Relaxed structures: BiO2

The crystal structure of BiO2 was changed from rutile to Imma, anatase or fluorite. The composition was held, and the atoms and the lattice relaxed within each structure's symmetry.

BiO2 (P42/mnm), started as rutile, unstable to distortion according to a learned potential, relaxed in MS-B86bl (VASP):
{"group": "P4_2/mnm", "cell": {"a": 5.17, "c": 3.548}, "sites": [["Bi", "2b", 0, 0, 0.5], ["O", "4g", 0.1927, 0.8073, 0]]}

BiO2 (P42/mnm), started as rutile, unstable to distortion according to a learned potential, relaxed in optB88-vdW (SIESTA):
{"group": "P4_2/mnm", "cell": {"a": 5.191, "c": 3.651}, "sites": [["Bi", "2b", 0, 0, 0.5], ["O", "4g", 0.1905, 0.8095, 0]]}

BiO2 (I41/amd), unstable to distortion according to a learned potential, relaxed in MS-B86bl (VASP):
{"group": "I4_1/amd", "origin": 2, "cell": {"a": 4.284, "c": 11.772}, "sites": [["Bi", "4a", 0, 0.25, 0.875], ["O", "8e", 0, 0.25, 0.0696]]}

BiO2 (I41/amd), unstable to distortion according to a learned potential, relaxed in optB88-vdW (SIESTA):
{"group": "I4_1/amd", "origin": 2, "cell": {"a": 4.341, "c": 11.948}, "sites": [["Bi", "4a", 0, 0.25, 0.875], ["O", "8e", 0, 0.25, 0.069]]}

BiO2 (Fm-3m), unstable to distortion according to a learned potential, relaxed in r2SCAN (VASP):
{"group": "Fm-3m", "cell": {"a": 5.458}, "sites": [["Bi", "4a", 0, 0, 0], ["O", "8c", 0.25, 0.25, 0.25]]}

BiO2 (Fm-3m), unstable to distortion according to a learned potential, relaxed in PBEsol (VASP):
{"group": "Fm-3m", "cell": {"a": 5.448}, "sites": [["Bi", "4a", 0, 0, 0], ["O", "8c", 0.25, 0.25, 0.25]]}

BiO2 (Fm-3m), unstable to distortion according to a learned potential, relaxed in MS-B86bl (VASP):
{"group": "Fm-3m", "cell": {"a": 5.499}, "sites": [["Bi", "4a", 0, 0, 0], ["O", "8c", 0.25, 0.25, 0.25]]}

BiO2 (Fm-3m), unstable to distortion according to a learned potential, relaxed in optB88-vdW (SIESTA):
{"group": "Fm-3m", "cell": {"a": 5.575}, "sites": [["Bi", "4a", 0, 0, 0], ["O", "8c", 0.25, 0.25, 0.25]]}
